Relaxed structures from a DFT study of interstitial As in MgF2 (P42/mnm)

They can include metastable forms and reference structures, such as a clean host or a free molecule. Learned potentials proposed many of the starting structures, and made any amorphous part.

A periodic cell (AsF128Mg64, charge -1), relaxed in r2SCAN:
193
Lattice="-9.2388 -9.2388 0 9.2388 -9.2388 0 0 -9.2388 12.1788" pbc="T T T"
Mg -4.622 -13.847 0.019
F -3.251 -12.434 0.019
F -1.425 -10.625 0.021
F 3.199 -10.624 0
Mg -0.011 -9.246 0.048
Mg 4.596 -9.236 0.025
F 1.399 -7.845 0.022
F -1.41 -6.005 0.011
F 3.238 -6.033 0.008
Mg -0.02 -4.601 0.03
F 0.933 -14.872 1.325
F -0.893 -12.963 1.373
F -0.95 -17.616 1.486
Mg -2.338 -16.193 1.511
Mg 2.328 -16.198 1.472
F -5.634 -13.004 1.496
F 3.775 -12.921 1.46
Mg 2.32 -11.58 1.503
Mg -6.951 -11.545 1.523
Mg 6.906 -11.544 1.524
F -8.346 -10.146 1.516
F -3.757 -10.093 1.472
F 5.51 -10.142 1.535
F -5.556 -8.32 1.46
F -0.888 -8.285 1.528
F 3.683 -8.328 1.538
Mg -2.31 -6.926 1.532
Mg 2.306 -6.895 1.53
F -3.707 -5.52 1.526
F 0.918 -5.48 1.526
F -0.933 -3.699 1.542
F -3.695 -14.733 1.556
Mg -2.314 -11.558 1.589
F 0.876 -10.197 1.581
Mg 0.182 -14.098 2.892
F 1.622 -12.722 2.897
Mg -0.025 -18.469 3.038
F 1.387 -17.077 3.004
F -1.302 -15.466 2.989
F 3.214 -15.273 3.001
Mg 4.576 -13.826 3.04
F -3.601 -12.192 2.97
F 3.188 -10.665 3.042
F -6.071 -10.6 3.034
F 7.825 -10.64 3.046
F -1.669 -10.339 3.003
Mg -4.693 -9.168 2.98
F -3.279 -7.781 3.038
F 1.329 -7.73 2.984
F -3.265 -17.076 3.053
Mg -4.665 -13.821 3.051
F -7.877 -12.426 3.054
F 6.001 -12.447 3.051
Mg 4.573 -9.251 3.062
Mg 0.002 -9.247 3.112
F -1.42 -5.996 3.057
F 3.229 -6.027 3.074
Mg -0.015 -4.609 3.059
F 0.148 -11.441 4.382
As -1.102 -12.896 4.514
F 0.895 -19.365 4.572
F -0.939 -17.613 4.582
F 3.639 -17.529 4.566
Mg -2.302 -16.187 4.572
Mg 2.33 -16.194 4.576
F 1.013 -14.89 4.594
F -3.628 -14.672 4.569
F 5.493 -14.742 4.572
F -5.614 -12.965 4.58
F 3.687 -12.929 4.579
F 8.307 -12.937 4.576
Mg -6.956 -11.521 4.573
Mg 2.162 -11.549 4.568
Mg 6.907 -11.541 4.574
Mg -2.7 -11.215 4.579
F 5.516 -10.14 4.571
F -3.935 -9.903 4.588
F 1.303 -9.589 4.641
F -0.935 -8.275 4.583
F 3.708 -8.307 4.576
Mg 2.254 -6.971 4.579
Mg -2.349 -6.903 4.572
F 0.909 -5.499 4.57
F 1.361 -21.662 6.093
F -1.413 -19.88 6.103
F 3.167 -19.837 6.116
Mg -0.019 -18.476 6.114
F -3.259 -17.071 6.094
F 1.4 -17.093 6.142
F 5.956 -17.012 6.113
F -1.327 -15.414 6.147
F -5.993 -15.261 6.075
F 3.224 -15.278 6.144
F 7.819 -15.235 6.095
Mg -4.65 -13.82 6.095
Mg 4.58 -13.827 6.104
Mg 9.229 -13.85 6.088
F 6 -12.445 6.101
F 3.226 -10.673 6.108
F -1.581 -10.377 6.137
Mg 0.005 -9.169 6.092
Mg 4.583 -9.247 6.086
Mg 4.525 -18.386 6.167
Mg 0.136 -14.021 6.238
F 1.535 -12.6 6.21
F -3.549 -12.21 6.178
F 1.313 -7.67 6.188
F -0.935 -22.177 7.604
Mg -2.332 -20.78 7.626
Mg 2.286 -20.784 7.625
F -3.72 -19.373 7.615
F 0.89 -19.388 7.639
F -5.553 -17.559 7.608
Mg -2.33 -16.184 7.632
Mg 6.915 -16.151 7.62
Mg -6.916 -16.111 7.627
F -8.311 -14.7 7.627
F -3.691 -14.728 7.595
F 5.525 -14.748 7.626
F -5.619 -12.994 7.645
Mg -2.3 -11.535 7.567
Mg 2.32 -11.549 7.636
F 0.891 -10.152 7.59
F -0.906 -8.273 7.647
F -0.941 -17.603 7.655
F 3.673 -17.552 7.696
Mg 2.312 -16.185 7.669
F -0.906 -12.965 7.745
F 3.733 -12.937 7.67
F -3.741 -10.079 7.654
F 0.935 -14.833 7.776
Mg -0.022 -23.075 9.115
F 1.366 -21.67 9.149
F 3.209 -19.875 9.146
Mg -4.638 -18.469 9.12
F -7.836 -17.069 9.127
F -3.247 -17.067 9.147
F -5.989 -15.258 9.146
F 7.822 -15.238 9.138
Mg -4.61 -13.835 9.129
F -3.241 -12.422 9.123
F -1.412 -10.619 9.131
F 3.208 -10.625 9.149
Mg -0.005 -9.231 9.12
F -3.228 -21.688 9.157
F -1.414 -19.88 9.153
Mg -0.015 -18.488 9.17
Mg 4.618 -18.479 9.178
F 1.392 -17.1 9.183
F 5.995 -17.052 9.151
F -1.401 -15.279 9.161
F 3.232 -15.268 9.183
Mg -0.012 -13.854 9.213
Mg 4.623 -13.858 9.16
F 1.405 -12.463 9.168
F 0.905 -24.009 10.605
F -0.936 -22.178 10.62
F -3.72 -19.378 10.634
F -5.538 -17.567 10.638
F 8.315 -17.569 10.648
Mg -6.934 -16.167 10.64
F -3.69 -14.752 10.639
Mg -2.317 -11.535 10.64
F 0.898 -10.151 10.639
F 3.716 -22.18 10.651
Mg -2.326 -20.776 10.687
Mg 2.307 -20.785 10.657
F 0.897 -19.391 10.691
F 5.521 -19.379 10.689
F -0.922 -17.575 10.688
F 3.694 -17.574 10.682
Mg -2.31 -16.17 10.67
Mg 2.298 -16.174 10.687
Mg 6.921 -16.168 10.655
F 0.906 -14.767 10.712
F 5.534 -14.755 10.68
F -0.93 -12.942 10.696
F 3.701 -12.946 10.676
Mg 2.303 -11.546 10.665
Mg -0.017 -23.097 12.097
F 1.415 -21.719 12.141
Mg -4.623 -18.477 12.142
F -7.831 -17.115 12.136
F -5.993 -15.27 12.141
F -1.412 -24.52 12.16
F -6.039 -19.872 12.176
F 7.829 -19.883 12.175
F -3.238 -17.055 12.175
F 5.983 -17.07 12.175
Mg -4.595 -13.864 12.163
F -3.211 -12.453 12.164
F 1.362 -12.43 12.177
Mg -0.011 -9.251 12.16

A periodic cell (AsF128Mg64, charge +1), relaxed in r2SCAN:
193
Lattice="-9.2388 -9.2388 0 9.2388 -9.2388 0 0 -9.2388 12.1788" pbc="T T T"
F -1.353 -15.293 0.017
Mg -4.611 -13.86 0.005
F 6.036 -12.441 0.008
F 3.242 -10.681 0.002
F -3.265 -7.806 0.023
F 1.397 -7.843 0.008
F -1.424 -6.015 0.012
F 3.236 -6.028 0.009
Mg 0.002 -4.622 -0.001
F 1.378 -3.199 0.021
F -1.26 -17.908 1.529
As 1.215 -16.464 1.516
Mg -2.336 -16.223 1.523
Mg 3.68 -15.902 1.521
F -3.673 -14.755 1.519
F 0.918 -14.515 1.521
F 3.686 -13.031 1.52
F -5.518 -12.941 1.521
F -0.934 -12.939 1.521
Mg -2.291 -11.564 1.52
Mg 2.3 -11.554 1.52
Mg -6.922 -11.542 1.521
Mg 6.948 -11.54 1.522
F -3.644 -10.197 1.52
F 0.917 -10.156 1.521
F 5.528 -10.169 1.52
F -8.29 -10.032 1.524
F -5.366 -8.508 1.52
F -0.908 -8.361 1.521
F 3.7 -8.358 1.52
Mg -2.241 -6.96 1.522
Mg 2.319 -6.936 1.52
F -3.871 -5.636 1.523
F 0.907 -5.54 1.52
F -0.933 -3.745 1.522
F -1.351 -15.294 3.028
Mg -4.607 -13.86 3.036
F -7.859 -12.439 3.021
F 6.035 -12.444 3.033
F 3.245 -10.685 3.038
Mg 4.62 -9.253 3.043
Mg 0.013 -9.248 3.048
F -3.264 -7.808 3.021
F 1.399 -7.843 3.032
F -1.422 -6.016 3.031
F 3.24 -6.028 3.029
Mg 0.005 -4.623 3.043
Mg -0.122 -18.573 3.094
F -3.271 -17.048 3.068
Mg -0.064 -13.77 3.104
F -3.206 -12.454 3.055
F 1.387 -12.43 3.068
F 7.863 -10.771 3.081
F -6.009 -10.661 3.056
F -1.381 -10.656 3.054
Mg -4.546 -9.357 3.091
Mg 4.643 -13.709 3.163
F 3.375 -15.201 3.262
F 1.333 -17.212 3.415
F 0.936 -14.75 4.544
F -5.529 -12.951 4.547
F -0.929 -8.329 4.545
Mg 2.322 -6.936 4.542
F 0.922 -5.535 4.549
F 0.858 -19.457 4.596
F -0.99 -17.632 4.591
F 3.751 -17.577 4.558
Mg -2.32 -16.173 4.573
F -3.68 -14.747 4.553
F 5.581 -14.701 4.602
F 8.32 -12.989 4.577
F -0.923 -12.948 4.62
F 3.716 -12.895 4.649
Mg -6.942 -11.568 4.572
Mg -2.298 -11.552 4.584
Mg 6.94 -11.576 4.611
Mg 2.303 -11.518 4.594
F -3.672 -10.159 4.611
F 5.546 -10.167 4.559
F 0.914 -10.134 4.569
F 3.699 -8.359 4.559
Mg -2.311 -6.916 4.581
Mg 2.363 -16.154 4.687
F -1.39 -19.897 6.112
Mg 0.001 -18.487 6.108
Mg 4.623 -18.478 6.113
F -3.231 -17.07 6.093
F 1.404 -17.077 6.146
F 6.01 -17.063 6.088
F -5.997 -15.265 6.052
F -1.369 -15.281 6.076
Mg -4.611 -13.853 6.064
Mg 0.02 -13.873 6.114
F -7.831 -12.479 6.092
F -3.218 -12.453 6.088
F 1.4 -12.458 6.096
F 6.023 -12.46 6.116
F -6.023 -10.632 6.073
F -1.384 -10.634 6.086
F 3.222 -10.628 6.105
Mg -0.003 -9.225 6.085
Mg 4.633 -9.248 6.08
F 1.397 -7.835 6.055
F -1.381 -6.037 6.097
Mg 0.012 -4.637 6.086
F 3.247 -15.249 6.161
Mg 4.636 -13.848 6.151
F -0.904 -22.207 7.608
Mg -2.294 -20.794 7.626
Mg 2.311 -20.785 7.599
F -3.696 -19.392 7.604
F 0.913 -19.389 7.624
F -5.521 -17.572 7.595
F -0.917 -17.575 7.617
F 3.712 -17.57 7.622
Mg -6.914 -16.177 7.551
Mg -2.302 -16.17 7.603
Mg 6.935 -16.17 7.619
F -8.307 -14.781 7.599
F -3.683 -14.758 7.577
F 0.927 -14.776 7.622
F 5.548 -14.764 7.643
F -0.906 -12.962 7.614
F -5.523 -12.938 7.576
F 3.711 -12.94 7.644
Mg -2.294 -11.547 7.594
Mg 2.31 -11.543 7.62
F -3.698 -10.146 7.613
F 0.915 -10.144 7.599
F -0.913 -8.329 7.605
Mg 2.317 -16.177 7.666
Mg 0.023 -23.117 9.108
F -3.22 -21.698 9.133
F 1.404 -21.702 9.124
F -1.384 -19.88 9.134
F 3.221 -19.866 9.114
Mg -4.612 -18.481 9.105
Mg -0.007 -18.469 9.137
Mg 4.63 -18.483 9.138
F -7.825 -17.075 9.073
F -3.226 -17.065 9.132
F 6.007 -17.07 9.13
F -1.381 -15.274 9.125
F 7.867 -15.278 9.146
F -5.982 -15.247 9.057
Mg 0.009 -13.871 9.135
Mg -4.597 -13.843 9.069
F -3.214 -12.451 9.105
F 1.404 -12.474 9.128
F -1.392 -10.646 9.11
F 3.215 -10.631 9.147
Mg 0.004 -9.241 9.116
F 1.39 -17.075 9.163
F 3.233 -15.263 9.165
Mg 4.622 -13.855 9.156
Mg -6.866 -16.153 10.53
F -0.922 -22.19 10.6
F 3.72 -22.131 10.572
Mg -2.298 -20.795 10.636
Mg 2.304 -20.757 10.626
F -3.671 -19.401 10.608
F 8.256 -17.621 10.637
Mg -2.31 -16.155 10.64
Mg 6.917 -16.17 10.65
F -3.654 -14.698 10.617
F -0.92 -12.982 10.646
Mg -2.297 -11.567 10.61
Mg 2.294 -11.566 10.649
F 0.854 -10.217 10.628
F 0.939 -23.995 10.679
F 0.913 -19.375 10.651
F 5.543 -19.401 10.659
F -5.479 -17.576 10.658
F -0.932 -17.571 10.677
F 3.698 -17.594 10.659
Mg 2.317 -16.174 10.676
F 0.917 -14.771 10.671
F 5.553 -14.75 10.667
F 3.705 -12.951 10.672
F -7.883 -17.223 11.8
F -5.858 -15.201 11.958
Mg -0.064 -23.009 12.118
Mg 4.647 -22.947 12.057
Mg -4.544 -18.595 12.128
F -1.379 -10.761 12.144
Mg -0.119 -9.328 12.133
F -3.208 -21.694 12.165
F 1.387 -21.67 12.15
F -6.008 -19.899 12.164
F -1.38 -19.898 12.166
Mg 0.012 -18.488 12.173
Mg 4.619 -18.49 12.175
F 5.972 -17.05 12.154

A periodic cell (AsF128Mg64, charge +3), relaxed in r2SCAN:
193
Lattice="-9.2388 -9.2388 0 9.2388 -9.2388 0 0 -9.2388 12.1788" pbc="T T T"
F 1.384 -17.059 0.003
F 5.982 -12.439 0.003
F -1.417 -10.661 0.044
F 7.808 -10.628 0.019
Mg 9.226 -9.237 0.015
F -3.186 -7.819 0.015
F 1.321 -7.805 0.027
F 5.989 -7.845 0.026
F -5.94 -10.656 0.052
F 1.074 -10.164 1.185
Mg 2.334 -11.743 1.334
Mg -2.289 -6.765 1.433
Mg 2.363 -6.824 1.415
F -0.911 -17.563 1.534
Mg -2.295 -16.157 1.506
Mg 2.295 -16.155 1.498
F -3.716 -14.758 1.503
F 0.965 -14.708 1.526
F -5.556 -12.993 1.512
F -0.889 -13.009 1.49
Mg -2.343 -11.748 1.456
Mg -6.951 -11.579 1.508
Mg 6.907 -11.543 1.518
F -8.314 -10.151 1.523
F -5.534 -8.329 1.464
F 3.653 -8.325 1.514
F -3.705 -5.492 1.486
F 0.893 -5.547 1.532
F -0.94 -3.736 1.505
F 3.721 -12.975 1.562
F 5.414 -10.179 1.579
F -1.043 -8.438 1.599
F -3.501 -10.005 1.721
Mg 0 -18.486 3.034
F 1.437 -17.088 3.034
F -3.211 -17.013 3.036
F -1.387 -15.251 3.035
F 3.26 -15.296 3.035
Mg -4.65 -13.895 3.035
Mg 0 -13.89 3.035
Mg 4.658 -13.9 3.034
F -7.849 -12.472 3.034
F -3.269 -12.487 3.037
F 6.011 -12.475 3.034
F 1.343 -12.286 3.033
F -1.354 -10.92 3.038
F -6.013 -10.702 3.035
F 7.813 -10.634 3.034
F 2.668 -10.287 3.041
As 0.832 -9.649 3.037
Mg -4.893 -9.185 3.037
Mg -2.131 -9.227 3.037
Mg 4.676 -9.098 3.036
F 1.494 -7.936 3.036
F -3.274 -7.727 3.035
F 3.189 -6.061 3.034
F -1.39 -6.04 3.036
Mg -0.013 -4.586 3.034
F -3.505 -10.002 4.355
F 0.928 -19.392 4.544
F -0.906 -17.56 4.535
F 0.964 -14.706 4.544
F 3.724 -12.968 4.505
F 5.418 -10.179 4.492
F -1.046 -8.434 4.475
F 0.899 -5.546 4.535
F 3.704 -17.563 4.607
Mg -2.29 -16.156 4.565
Mg 2.294 -16.152 4.572
F -3.713 -14.759 4.565
F 5.531 -14.729 4.584
F -5.554 -12.997 4.559
F -0.89 -13.007 4.58
F 8.302 -12.976 4.565
Mg -2.344 -11.747 4.618
Mg -6.948 -11.582 4.561
Mg 6.91 -11.545 4.55
F 3.658 -8.324 4.558
Mg -2.292 -6.763 4.638
Mg 2.34 -11.733 4.733
Mg 2.367 -6.824 4.655
F 1.071 -10.159 4.887
F -1.423 -19.869 6.049
F -3.24 -17.087 6.045
F -5.94 -10.658 6.02
F -1.423 -10.655 6.029
F 1.323 -7.804 6.042
Mg 0.013 -23.075 6.099
Mg -0.006 -18.476 6.053
Mg 4.636 -18.443 6.117
F 1.386 -17.057 6.068
F -1.398 -15.273 6.076
F 3.219 -15.239 6.071
Mg -4.631 -13.868 6.11
Mg -0.004 -13.913 6.126
Mg 4.612 -13.842 6.117
F -7.829 -12.463 6.072
F -3.272 -12.446 6.122
F 5.988 -12.438 6.065
F 3.256 -10.708 6.108
Mg 4.619 -9.255 6.092
F -3.192 -7.816 6.055
F -1.351 -6.031 6.133
F -6.01 -15.258 6.152
F 1.376 -12.502 6.171
Mg -0.102 -9.185 6.204
F -0.926 -22.187 7.591
Mg -2.315 -20.783 7.588
Mg 2.325 -20.778 7.573
F -3.707 -19.379 7.601
F 0.928 -19.384 7.551
F -5.573 -17.597 7.58
F -0.927 -17.579 7.568
F 3.709 -17.557 7.598
Mg -6.955 -16.183 7.644
Mg -2.322 -16.182 7.587
Mg 2.303 -16.164 7.599
F -8.331 -14.773 7.602
F -3.703 -14.768 7.601
F 0.905 -14.776 7.63
F 5.524 -14.757 7.599
F -5.536 -12.946 7.606
F -0.929 -12.945 7.594
F 3.684 -12.944 7.612
Mg -2.318 -11.548 7.644
F -3.685 -10.12 7.589
F 0.886 -10.128 7.629
Mg 6.904 -16.143 7.657
Mg 2.295 -11.534 7.681
F -0.965 -8.319 7.675
Mg -0.013 -23.093 9.114
F -3.237 -21.688 9.109
F 1.38 -21.685 9.083
F -1.392 -19.885 9.109
F 3.222 -19.865 9.089
Mg -4.623 -18.472 9.115
Mg -0.002 -18.489 9.058
Mg 4.606 -18.467 9.133
F -7.854 -17.093 9.142
F -3.246 -17.069 9.103
F 1.382 -17.088 9.106
F 5.982 -17.064 9.143
F -6.014 -15.276 9.133
F -1.408 -15.251 9.097
F 3.217 -15.265 9.116
Mg -4.628 -13.863 9.117
Mg 4.606 -13.855 9.13
Mg -0.017 -13.844 9.134
F -3.241 -12.449 9.14
F -1.403 -10.637 9.14
F 7.826 -15.253 9.152
F 1.377 -12.438 9.164
F 3.224 -10.625 9.161
Mg -0.01 -9.245 9.191
F 0.907 -24.024 10.619
F 3.685 -22.192 10.635
Mg -2.312 -20.792 10.607
Mg 2.298 -20.781 10.566
F 0.891 -19.372 10.621
F 5.521 -19.376 10.646
F -0.96 -17.562 10.575
Mg -6.932 -16.172 10.649
Mg 2.278 -16.175 10.604
Mg -2.329 -16.146 10.59
F -3.71 -14.762 10.648
F 0.903 -14.764 10.645
F 5.529 -14.764 10.647
F 3.699 -12.94 10.643
F -0.929 -22.193 10.653
F -3.677 -19.361 10.662
F -5.523 -17.563 10.65
F 3.655 -17.595 10.67
F 8.303 -17.576 10.681
Mg 6.908 -16.181 10.661
F -0.931 -12.94 10.656
Mg -2.324 -11.54 10.66
Mg 2.321 -11.534 10.676
F 0.922 -10.143 10.696
Mg -0.098 -18.429 12.046
Mg -0.005 -23.16 12.121
F -3.274 -21.684 12.13
F 1.374 -21.749 12.072
F 3.253 -19.953 12.142
Mg -4.6 -18.446 12.133
F -1.353 -15.268 12.116
F 3.221 -15.253 12.097
Mg 4.602 -13.864 12.139
Mg -4.625 -13.848 12.13
Mg 0.007 -13.831 12.149
F -1.403 -24.515 12.173
F 3.222 -24.486 12.177
Mg 4.61 -18.493 12.158
F 1.404 -12.457 12.177

A periodic cell (AsF128Mg64, charge -2, atomic moments summing to 0.5 μB), relaxed in r2SCAN:
193
Lattice="-9.2388 -9.2388 0 9.2388 -9.2388 0 0 -9.2388 12.1788" pbc="T T T"
F -1.509 -15.191 0.001
F 3.261 -15.178 0.004
Mg 0.16 -14.093 0.002
F 6.008 -12.463 0.007
F -1.385 -10.611 -0.001
F 3.194 -10.646 0.003
Mg 9.102 -9.352 0.035
Mg 4.598 -9.255 -0.001
As -6.932 -9.242 0.002
Mg 0.021 -9.222 0
F 6.003 -7.867 -0.001
F -3.073 -7.828 0.011
F 3.202 -5.985 0.004
Mg -4.596 -4.606 0
Mg -0.024 -4.632 0
F 0.854 -16.05 0.057
F -0.991 -17.584 1.545
Mg -2.358 -16.123 1.506
Mg 2.291 -16.097 1.496
F -3.76 -14.745 1.513
F -0.875 -12.959 1.518
F 3.728 -12.927 1.539
Mg -2.279 -11.577 1.505
Mg 2.282 -11.578 1.532
Mg -6.933 -11.529 1.456
F 5.488 -10.167 1.531
F -3.659 -10.119 1.518
F 0.912 -10.15 1.52
F -0.862 -8.306 1.536
F 3.708 -8.327 1.522
Mg 2.331 -6.904 1.529
F 0.887 -5.554 1.536
F -3.673 -5.511 1.538
F -0.954 -3.737 1.537
Mg 6.916 -11.55 1.558
Mg -2.276 -6.912 1.552
F -5.705 -13.125 1.745
F -5.238 -7.974 1.74
F 1.108 -14.509 1.768
F -8.758 -10.541 1.757
F 1.378 -17.087 3.027
F -1.407 -15.232 3.039
Mg 4.613 -13.87 3.046
F -3.217 -12.469 3.043
F -6.017 -10.609 3.037
F 3.216 -10.623 3.045
Mg -4.587 -9.214 3.041
Mg 0.013 -9.244 3.05
Mg 4.612 -9.235 3.049
F 1.409 -7.851 3.05
Mg 0.012 -4.601 3.044
Mg -0.059 -18.496 3.058
F -3.241 -17.061 3.054
F 3.203 -15.2 3.118
Mg -4.616 -13.906 3.082
Mg -0.024 -13.781 3.094
F -7.821 -12.509 3.101
F 6.005 -12.481 3.069
F 1.355 -12.348 3.124
F -1.386 -10.646 3.053
F 7.657 -10.565 3.138
F -3.086 -7.884 3.103
F 3.244 -6.1 3.111
F -1.381 -5.998 3.073
Mg 2.289 -16.169 4.54
Mg -6.92 -11.547 4.531
F 0.887 -19.401 4.579
F 3.721 -17.55 4.579
F -0.911 -17.549 4.583
Mg -2.298 -16.158 4.551
F -3.698 -14.777 4.601
F 0.885 -14.757 4.601
F 5.539 -14.779 4.571
F -5.514 -12.954 4.603
F -0.931 -12.922 4.613
F 3.727 -12.923 4.576
F 8.318 -12.936 4.572
Mg 6.884 -11.563 4.6
Mg -2.332 -11.542 4.557
Mg 2.333 -11.515 4.59
F -3.715 -10.151 4.571
F 5.475 -10.169 4.596
F 0.925 -10.126 4.591
F -0.871 -8.318 4.59
F 3.698 -8.344 4.586
Mg 2.293 -6.953 4.593
Mg -2.278 -6.923 4.588
F 0.898 -5.55 4.573
F -1.424 -19.872 6.105
Mg -4.62 -18.464 6.099
Mg -0.001 -18.492 6.078
Mg 4.615 -18.467 6.075
F -3.196 -17.083 6.073
F 1.397 -17.092 6.06
F -6.027 -15.265 6.101
F 3.201 -15.265 6.081
F -1.394 -15.234 6.069
Mg -4.629 -13.868 6.106
Mg 4.606 -13.88 6.071
Mg -9.23 -13.848 6.072
Mg 0.012 -13.837 6.107
F -7.832 -12.451 6.077
F -3.231 -12.462 6.079
F 1.417 -12.451 6.097
F 6.013 -12.482 6.108
F -6.022 -10.628 6.061
F -1.426 -10.624 6.081
F 3.221 -10.624 6.116
Mg 0.004 -9.249 6.103
F -3.194 -7.853 6.099
F 1.401 -7.85 6.117
F -1.389 -6.015 6.099
F -0.924 -22.179 7.576
Mg -2.323 -20.797 7.627
Mg 2.326 -20.763 7.585
F -3.71 -19.407 7.594
F 0.921 -19.372 7.591
F -5.509 -17.555 7.598
F 3.693 -17.591 7.587
F -0.856 -17.547 7.581
Mg -6.94 -16.169 7.647
Mg -2.265 -16.153 7.578
Mg 2.285 -16.202 7.587
Mg 6.951 -16.174 7.621
F -8.346 -14.763 7.575
F -3.699 -14.779 7.606
F 0.892 -14.794 7.602
F 5.551 -14.794 7.565
F 3.733 -12.959 7.577
F -5.518 -12.927 7.605
F -0.92 -12.938 7.606
Mg -2.343 -11.555 7.591
Mg 2.329 -11.547 7.637
F -3.749 -10.16 7.589
F 0.898 -10.165 7.6
F -0.905 -8.326 7.608
F -3.04 -17.149 9.041
Mg -0.005 -23.048 9.096
F -3.213 -21.724 9.139
F 1.374 -21.615 9.066
F -1.379 -19.894 9.123
F 3.21 -19.866 9.128
Mg -4.562 -18.459 9.119
Mg 0.007 -18.482 9.128
Mg 4.605 -18.472 9.128
F -7.842 -17.108 9.144
F 1.403 -17.093 9.133
F 6.005 -17.07 9.125
F 3.265 -15.37 9.053
F -6.038 -15.208 9.077
F -1.387 -15.233 9.108
F 7.836 -15.248 9.136
Mg -4.633 -13.876 9.134
Mg 4.642 -13.935 9.084
Mg 0.006 -13.846 9.132
F -3.239 -12.478 9.106
F 1.414 -12.513 9.059
F -1.534 -10.594 9.075
Mg -0.033 -9.263 9.137
F 3.239 -10.629 9.151
F 1.088 -23.826 10.432
F -5.107 -17.181 10.422
F 3.507 -13.212 10.409
F 0.618 -10.5 10.442
F 3.732 -22.161 10.643
Mg 2.287 -20.813 10.649
F -3.629 -19.372 10.631
F 5.482 -19.409 10.642
F -0.869 -17.549 10.647
Mg -2.296 -16.165 10.62
Mg 2.336 -16.137 10.645
F 0.892 -14.788 10.638
F -3.666 -14.74 10.641
F -0.947 -12.966 10.64
Mg -2.344 -11.565 10.627
F -0.86 -22.21 10.664
Mg -2.262 -20.832 10.671
F 0.911 -19.389 10.656
F 3.707 -17.566 10.657
F 8.277 -17.598 10.66
Mg -6.926 -16.187 10.723
Mg 6.898 -16.14 10.673
F 5.494 -14.757 10.66
Mg 2.328 -11.619 10.681
F -5.475 -20.903 12.114
Mg -4.477 -18.367 12.142
Mg -4.78 -22.861 12.175
F -3.111 -21.764 12.177
F 1.418 -21.731 12.175
F 7.691 -19.887 12.167
F 1.425 -17.07 12.175
F -1.389 -15.252 12.171
F 1.359 -12.537 12.173
